Relaxed structures: FePtPdNi5

One point defect at a time was put into FePtPdNi5: Pt vacancy; Fe-on-Pt antisite. The perfect cell has 32 atoms. Its lattice was held, and the atoms relaxed.

FePtPdNi5 (P4/mmm), spin-polarized, relaxed in r2SCAN:
{"group": "P4/mmm", "cell": {"a": 3.7, "c": 6.989}, "sites": [["Fe", "1b", 0, 0, 0.5], ["Ni", "1d", 0.5, 0.5, 0.5], ["Ni", "4i", 0, 0.5, 0.268], ["Pd", "1c", 0.5, 0.5, 0], ["Pt", "1a", 0, 0, 0]]}

A neutral Pt vacancy in FePtPdNi5 (P4/mmm), 32-atom cell, spin-polarized, relaxed in r2SCAN:
{"group": "I4/mmm", "cell": {"a": 7.401, "c": 13.978}, "sites": [["Fe", "4d", 0, 0.5, 0.25], ["Fe", "4e", 0, 0, 0.2509], ["Ni", "8f", 0.25, 0.25, 0.25], ["Ni", "16n", 0, 0.2476, 0.1336], ["Ni", "16n", 0, 0.2522, 0.3675], ["Pd", "8h", 0.2394, 0.2394, 0], ["Pt", "2b", 0, 0, 0.5], ["Pt", "4c", 0, 0.5, 0]]}

A neutral Pt vacancy in FePtPdNi5 (P4/mmm), 32-atom cell, spin-polarized, relaxed in PBEsol:
{"group": "I4/mmm", "cell": {"a": 7.338, "c": 13.929}, "sites": [["Fe", "4d", 0, 0.5, 0.25], ["Fe", "4e", 0, 0, 0.2509], ["Ni", "8f", 0.25, 0.25, 0.25], ["Ni", "16n", 0, 0.2474, 0.1339], ["Ni", "16n", 0, 0.2516, 0.3674], ["Pd", "8h", 0.2388, 0.2388, 0], ["Pt", "2b", 0, 0, 0.5], ["Pt", "4c", 0, 0.5, 0]]}

A neutral Fe-on-Pt antisite in FePtPdNi5 (P4/mmm), 32-atom cell, spin-polarized, relaxed in r2SCAN:
{"group": "I4/mmm", "cell": {"a": 7.401, "c": 13.978}, "sites": [["Fe", "2a", 0, 0, 0], ["Fe", "4d", 0, 0.5, 0.25], ["Fe", "4e", 0, 0, 0.2514], ["Ni", "8f", 0.25, 0.25, 0.25], ["Ni", "16n", 0, 0.2459, 0.1335], ["Ni", "16n", 0, 0.2522, 0.367], ["Pd", "8h", 0.2439, 0.2439, 0], ["Pt", "2b", 0, 0, 0.5], ["Pt", "4c", 0, 0.5, 0]]}

A neutral Fe-on-Pt antisite in FePtPdNi5 (P4/mmm), 32-atom cell, spin-polarized, relaxed in PBEsol:
{"group": "I4/mmm", "cell": {"a": 7.338, "c": 13.929}, "sites": [["Fe", "2a", 0, 0, 0], ["Fe", "4d", 0, 0.5, 0.25], ["Fe", "4e", 0, 0, 0.2513], ["Ni", "8f", 0.25, 0.25, 0.25], ["Ni", "16n", 0, 0.2454, 0.1334], ["Ni", "16n", 0, 0.2518, 0.3666], ["Pd", "8h", 0.244, 0.244, 0], ["Pt", "2b", 0, 0, 0.5], ["Pt", "4c", 0, 0.5, 0]]}
